Relaxed structures: MgAg2SiTe4

The Si and Ag atoms of MgAg2SiTe4 were arranged in different patterns on the sites that they share. All patterns used one cell of 16 atoms with 6 of these sites, and the atoms and the lattice relaxed.

MgAg2SiTe4 (Fmm2), relaxed in PBEsol (VASP):
{"group": "Fmm2", "cell": {"a": 8.88, "b": 8.882, "c": 12.354}, "sites": [["Ag", "8b", 0.25, 0.25, 0.4999], ["Mg", "4a", 0, 0, 0.2498], ["Si", "4a", 0, 0, 0.75], ["Te", "8c", 0, 0.2297, 0.6274], ["Te", "8d", 0.2298, 0, 0.8725]]}
